Relaxed structures: CoNi2Si6

In CoNi2Si6, one Si atom in 24 (next to 2 Co and 2 Ni) was replaced by Al, Cu or As. All runs used one cell of 36 atoms, in which the atoms and the lattice relaxed.

CoNi2Si6 (Immm), relaxed in PBEsol:
{"group": "Immm", "cell": {"a": 3.775, "b": 5.346, "c": 11.343}, "sites": [["Co", "2c", 0, 0, 0.5], ["Ni", "4i", 0, 0, 0.1673], ["Si", "4g", 0, 0.2525, 0], ["Si", "8l", 0, 0.2482, 0.335]]}

Al substituting for Si (next to 2 Co and 2 Ni) in CoNi2Si6 (Immm), 1 in 24, relaxed in PBEsol:
{"group": "Fmm2", "cell": {"a": 7.569, "b": 22.714, "c": 10.698}, "sites": [["Al", "4a", 0, 0, 0.374], ["Co", "8c", 0, 0.2488, 0.0007], ["Co", "8d", 0.244, 0, 0.7463], ["Ni", "8c", 0, 0.0834, 0.9999], ["Ni", "8c", 0, 0.0866, 0.5016], ["Ni", "16e", 0.2498, 0.1668, 0.2507], ["Si", "4a", 0, 0, 0.127], ["Si", "4a", 0, 0, 0.6223], ["Si", "4a", 0, 0, 0.8726], ["Si", "8b", 0.25, 0.25, 0.1239], ["Si", "8b", 0.25, 0.25, 0.3773], ["Si", "8c", 0, 0.1668, 0.125], ["Si", "8c", 0, 0.1668, 0.876], ["Si", "8c", 0, 0.1685, 0.3763], ["Si", "8c", 0, 0.1687, 0.6253], ["Si", "16e", 0.2495, 0.0827, 0.6255], ["Si", "16e", 0.2496, 0.0821, 0.3736]]}

Al substituting for Si (next to 2 Co and 2 Ni) in CoNi2Si6 (Immm), 1 in 24, relaxed in r2SCAN:
{"group": "Fmm2", "cell": {"a": 7.57, "b": 22.704, "c": 10.702}, "sites": [["Al", "4a", 0, 0, 0.3739], ["Co", "8c", 0, 0.2489, 0.0006], ["Co", "8d", 0.2441, 0, 0.7465], ["Ni", "8c", 0, 0.0835, 0], ["Ni", "8c", 0, 0.0865, 0.5016], ["Ni", "16e", 0.2498, 0.1668, 0.2506], ["Si", "4a", 0, 0, 0.1271], ["Si", "4a", 0, 0, 0.6226], ["Si", "4a", 0, 0, 0.8725], ["Si", "8b", 0.25, 0.25, 0.1238], ["Si", "8b", 0.25, 0.25, 0.3774], ["Si", "8c", 0, 0.1668, 0.8759], ["Si", "8c", 0, 0.1668, 0.125], ["Si", "8c", 0, 0.1685, 0.3762], ["Si", "8c", 0, 0.1686, 0.6253], ["Si", "16e", 0.2494, 0.0826, 0.6256], ["Si", "16e", 0.2496, 0.0821, 0.3737]]}

Cu substituting for Si (next to 2 Co and 2 Ni) in CoNi2Si6 (Immm), 1 in 24, relaxed in PBEsol:
{"group": "Fmm2", "cell": {"a": 7.537, "b": 22.669, "c": 10.733}, "sites": [["Co", "8c", 0, 0.2479, 0.9984], ["Co", "8d", 0.2377, 0, 0.2594], ["Cu", "4a", 0, 0, 0.6221], ["Ni", "8c", 0, 0.0824, 0.9998], ["Ni", "8c", 0, 0.0893, 0.4975], ["Ni", "16e", 0.2494, 0.1668, 0.7483], ["Si", "4a", 0, 0, 0.128], ["Si", "4a", 0, 0, 0.3874], ["Si", "4a", 0, 0, 0.8659], ["Si", "8b", 0.25, 0.25, 0.1217], ["Si", "8b", 0.25, 0.25, 0.3753], ["Si", "8c", 0, 0.1654, 0.1234], ["Si", "8c", 0, 0.1659, 0.8749], ["Si", "8c", 0, 0.1694, 0.3736], ["Si", "8c", 0, 0.1696, 0.6235], ["Si", "16e", 0.2442, 0.0796, 0.627], ["Si", "16e", 0.249, 0.0832, 0.3752]]}

Cu substituting for Si (next to 2 Co and 2 Ni) in CoNi2Si6 (Immm), 1 in 24, relaxed in r2SCAN:
{"group": "Fmm2", "cell": {"a": 7.542, "b": 22.685, "c": 10.72}, "sites": [["Co", "8c", 0, 0.2481, 0.9988], ["Co", "8d", 0.2389, 0, 0.2585], ["Cu", "4a", 0, 0, 0.6215], ["Ni", "8c", 0, 0.0828, 0.9998], ["Ni", "8c", 0, 0.089, 0.4972], ["Ni", "16e", 0.2495, 0.1669, 0.7486], ["Si", "4a", 0, 0, 0.1278], ["Si", "4a", 0, 0, 0.3851], ["Si", "4a", 0, 0, 0.8672], ["Si", "8b", 0.25, 0.25, 0.1219], ["Si", "8b", 0.25, 0.25, 0.3757], ["Si", "8c", 0, 0.1657, 0.1237], ["Si", "8c", 0, 0.1662, 0.875], ["Si", "8c", 0, 0.1693, 0.3739], ["Si", "8c", 0, 0.1693, 0.6237], ["Si", "16e", 0.2452, 0.0801, 0.6268], ["Si", "16e", 0.2493, 0.0831, 0.375]]}

As substituting for Si (next to 2 Co and 2 Ni) in CoNi2Si6 (Immm), 1 in 24, relaxed in PBEsol:
{"group": "Fmm2", "cell": {"a": 7.58, "b": 22.795, "c": 10.737}, "sites": [["As", "4a", 0, 0, 0.6238], ["Co", "8c", 0, 0.2499, 0.0004], ["Co", "8d", 0.2479, 0, 0.2506], ["Ni", "8c", 0, 0.0843, 0.9993], ["Ni", "8c", 0, 0.0853, 0.4977], ["Ni", "16e", 0.25, 0.1671, 0.2509], ["Si", "4a", 0, 0, 0.1248], ["Si", "4a", 0, 0, 0.3689], ["Si", "4a", 0, 0, 0.8779], ["Si", "8b", 0.25, 0.25, 0.1238], ["Si", "8b", 0.25, 0.25, 0.3776], ["Si", "8c", 0, 0.1679, 0.6247], ["Si", "8c", 0, 0.1679, 0.876], ["Si", "8c", 0, 0.1681, 0.1248], ["Si", "8c", 0, 0.1683, 0.3759], ["Si", "16e", 0.2455, 0.0845, 0.1262], ["Si", "16e", 0.2499, 0.0828, 0.8737]]}

As substituting for Si (next to 2 Co and 2 Ni) in CoNi2Si6 (Immm), 1 in 24, relaxed in r2SCAN:
{"group": "Fmm2", "cell": {"a": 7.578, "b": 22.782, "c": 10.725}, "sites": [["As", "4a", 0, 0, 0.6237], ["Co", "8c", 0, 0.25, 0.5006], ["Co", "8d", 0.2488, 0, 0.25], ["Ni", "8c", 0, 0.0843, 0.9993], ["Ni", "8c", 0, 0.0849, 0.4978], ["Ni", "16e", 0.2499, 0.167, 0.251], ["Si", "4a", 0, 0, 0.1246], ["Si", "4a", 0, 0, 0.368], ["Si", "4a", 0, 0, 0.8782], ["Si", "8b", 0.25, 0.25, 0.1239], ["Si", "8b", 0.25, 0.25, 0.3777], ["Si", "8c", 0, 0.1677, 0.6249], ["Si", "8c", 0, 0.168, 0.8761], ["Si", "8c", 0, 0.1681, 0.376], ["Si", "8c", 0, 0.1682, 0.1249], ["Si", "16e", 0.2452, 0.0847, 0.126], ["Si", "16e", 0.2497, 0.0828, 0.8737]]}
